Relaxed structures: RbAu3Se2

In RbAu3Se2, one Se atom in 12 was replaced by Sb or Bi. All runs used one cell of 36 atoms, in which the atoms and the lattice relaxed.

RbAu3Se2 (P-3m1), relaxed in PBE (VASP):
{"group": "P-3m1", "cell": {"a": 6.284, "c": 5.634}, "sites": [["Au", "3e", 0, 0.5, 0], ["Rb", "1b", 0, 0, 0.5], ["Se", "2d", "1/3", "2/3", 0.2985]]}

RbAu3Se2 (P-3m1), relaxed in r2SCAN+D3(BJ) (GPAW):
{"group": "P-3m1", "cell": {"a": 6.123, "c": 5.208}, "sites": [["Au", "3e", 0, 0.5, 0], ["Rb", "1b", 0, 0, 0.5], ["Se", "2d", "1/3", "2/3", 0.3312]]}

Sb substituting for Se in RbAu3Se2 (P-3m1), 1 in 12, relaxed in PBE (VASP):
{"group": "P31m", "cell": {"a": 10.614, "c": 11.802}, "sites": [["Au", "3c", 0, 0.1663, 0.0015], ["Au", "3c", 0, 0.167, 0.5016], ["Au", "6d", 0.1666, 0.499, 0.9997], ["Au", "6d", 0.1676, 0.4971, 0.4958], ["Rb", "3c", 0, 0.6564, 0.7545], ["Rb", "3c", 0, 0.6684, 0.2552], ["Sb", "1a", 0, 0, 0.6663], ["Se", "1a", 0, 0, 0.1492], ["Se", "2b", "1/3", "2/3", 0.1464], ["Se", "2b", "1/3", "2/3", 0.6425], ["Se", "3c", 0, 0.3313, 0.8524], ["Se", "3c", 0, 0.3371, 0.3461]]}

Bi substituting for Se in RbAu3Se2 (P-3m1), 1 in 12, relaxed in PBE (VASP):
{"group": "P31m", "cell": {"a": 10.652, "c": 11.726}, "sites": [["Au", "3c", 0, 0.1628, 0.5033], ["Au", "3c", 0, 0.1657, 0.0027], ["Au", "6d", 0.167, 0.4977, 0.9984], ["Au", "6d", 0.1678, 0.4942, 0.4949], ["Bi", "1a", 0, 0, 0.6838], ["Rb", "3c", 0, 0.6475, 0.752], ["Rb", "3c", 0, 0.665, 0.2561], ["Se", "1a", 0, 0, 0.1513], ["Se", "2b", "1/3", "2/3", 0.1449], ["Se", "2b", "1/3", "2/3", 0.6402], ["Se", "3c", 0, 0.3288, 0.8515], ["Se", "3c", 0, 0.3315, 0.3462]]}

Bi substituting for Se in RbAu3Se2 (P-3m1), 1 in 12, relaxed in r2SCAN+D3(BJ) (GPAW):
{"group": "P31m", "cell": {"a": 10.482, "c": 10.709}, "sites": [["Au", "3c", 0, 0.1645, 0.4978], ["Au", "3c", 0, 0.1672, 0.0041], ["Au", "6d", 0.167, 0.4987, 0.0006], ["Au", "6d", 0.1677, 0.4962, 0.4954], ["Bi", "1a", 0, 0, 0.6923], ["Rb", "3c", 0, 0.6513, 0.7515], ["Rb", "3c", 0, 0.668, 0.2546], ["Se", "1a", 0, 0, 0.1668], ["Se", "2b", "1/3", "2/3", 0.1633], ["Se", "2b", "1/3", "2/3", 0.6579], ["Se", "3c", 0, 0.3312, 0.8373], ["Se", "3c", 0, 0.338, 0.3289]]}
